Relaxed structures: SiGe5N8

In SiGe5N8, every N atom was replaced by P, As or Sb. Each began in the structure of SiGe5N8, and the atoms and the lattice relaxed within its symmetry.

SiGe5P8 (Pm), unstable to distortion according to a learned potential, relaxed in LDA (SIESTA):
{"group": "Pm", "cell": {"a": 9.62, "b": 3.701, "c": 9.88, "beta": 119.08}, "sites": [["Ge", "1a", 0.1833, 0, 0.4078], ["Ge", "1a", 0.2047, 0, 0.8438], ["Ge", "1a", 0.5932, 0, 0.7908], ["Ge", "1b", 0.4022, 0.5, 0.2314], ["Ge", "1b", 0.811, 0.5, 0.6083], ["P", "1a", 0.3138, 0, 0.6766], ["P", "1a", 0.4227, 0, 0.391], ["P", "1a", 0.647, 0, 0.0524], ["P", "1a", 0.964, 0, 0.612], ["P", "1b", 0.0466, 0.5, 0.2483], ["P", "1b", 0.3629, 0.5, 0.9754], ["P", "1b", 0.5787, 0.5, 0.6353], ["P", "1b", 0.681, 0.5, 0.3404], ["Si", "1b", 0.7889, 0.5, 0.1864]]}

SiGe5Sb8 (Pm), unstable to distortion according to a learned potential, relaxed in r2SCAN (VASP):
{"group": "Pm", "cell": {"a": 10.958, "b": 4.053, "c": 11.16, "beta": 117.84}, "sites": [["Ge", "1a", 0.7861, 0, 0.6101], ["Ge", "1a", 0.7882, 0, 0.2173], ["Ge", "1b", 0.1891, 0.5, 0.3868], ["Ge", "1b", 0.1971, 0.5, 0.7812], ["Ge", "1b", 0.8202, 0.5, 0.9472], ["Sb", "1a", 0.0459, 0, 0.6357], ["Sb", "1a", 0.1508, 0, 0.2157], ["Sb", "1a", 0.6291, 0, 0.3399], ["Sb", "1a", 0.654, 0, 0.9498], ["Sb", "1b", 0.3617, 0.5, 0.6581], ["Sb", "1b", 0.4018, 0.5, 0.0409], ["Sb", "1b", 0.6734, 0.5, 0.674], ["Sb", "1b", 0.9366, 0.5, 0.3716], ["Si", "1a", 0.3658, 0, 0.1718]]}

SiGe5Sb8 (Pm), unstable to distortion according to a learned potential, relaxed in LDA (SIESTA):
{"group": "Pm", "cell": {"a": 10.619, "b": 4.031, "c": 10.888, "beta": 118.23}, "sites": [["Ge", "1a", 0.1596, 0, 0.9842], ["Ge", "1a", 0.1852, 0, 0.3637], ["Ge", "1a", 0.5529, 0, 0.7794], ["Ge", "1b", 0.4573, 0.5, 0.216], ["Ge", "1b", 0.8158, 0.5, 0.6325], ["Sb", "1a", 0.2611, 0, 0.6444], ["Sb", "1a", 0.4395, 0, 0.3665], ["Sb", "1a", 0.6341, 0, 0.0534], ["Sb", "1a", 0.9961, 0, 0.7029], ["Sb", "1b", 0.0703, 0.5, 0.1787], ["Sb", "1b", 0.313, 0.5, 0.9377], ["Sb", "1b", 0.5584, 0.5, 0.6257], ["Sb", "1b", 0.7427, 0.5, 0.3576], ["Si", "1b", 0.8141, 0.5, 0.1574]]}
